Hexagonal Cu6CTe from first principles

Cu6CTe was built from Ag6CSe (P-6m2; itself made from Li3Sb by substitution) by replacing Se by Te, then replacing Ag by Cu.

Structure relaxed by PBE in the program GPAW. Relaxed separately: the machine-learned potential PET-OMat-S.

Computing times, on virtual CPUs of a shared server
Method | k-points | One run
PBE (GPAW) | 11×11×5 | 1.9 min on 2 CPUs
PET-OMat-S | n/a | under 1 s on 1 CPU
One run is the wall time to compute the 8-atom cell from scratch, at fixed geometry with those k-points, plus any analysis of its bands, orbitals and charges, which differs between methods.

A machine-learned potential finds that this structure, once disturbed, distorts and gains at least 272 meV per atom. The density of states is a broadened average over interpolated bands, and can be 20% or more from the value at the Fermi level itself. The formation energy's elemental references include diamond-cubic C.

data_Cu6CTe
_symmetry_space_group_name_H-M 'P-6m2'
_symmetry_Int_Tables_number 187
_cell_length_a 4.19
_cell_length_b 4.19
_cell_length_c 7.671
_cell_angle_alpha 90
_cell_angle_beta 90
_cell_angle_gamma 120
loop_
_atom_site_label
_atom_site_fract_x
_atom_site_fract_y
_atom_site_fract_z
C1 0.3333 0.6667 0
Te1 0.6667 0.3333 0.5
Cu1 0.3333 0.6667 0.2466
Cu2 0.6667 0.3333 0.1545
Cu3 0 0 0
Cu4 0 0 0.5

At 0 K, PET-OMat-S finds it unstable, with imaginary vibration at the zone centre (down to 292i cm⁻¹). In PBE it is unstable against its elements.

Property | PBE | PET-OMat-S
Formation energy (eV/atom) | 0.614 | 0.626
Volume per atom (Å³) | 14.58 | 14.37
Density of states at E_F (states/eV per atom) | 0.19 | n/a

It has no band gap in PBE. Local-orbital LDA in the program SIESTA disagrees on the volume per atom, giving 13.12 Å³.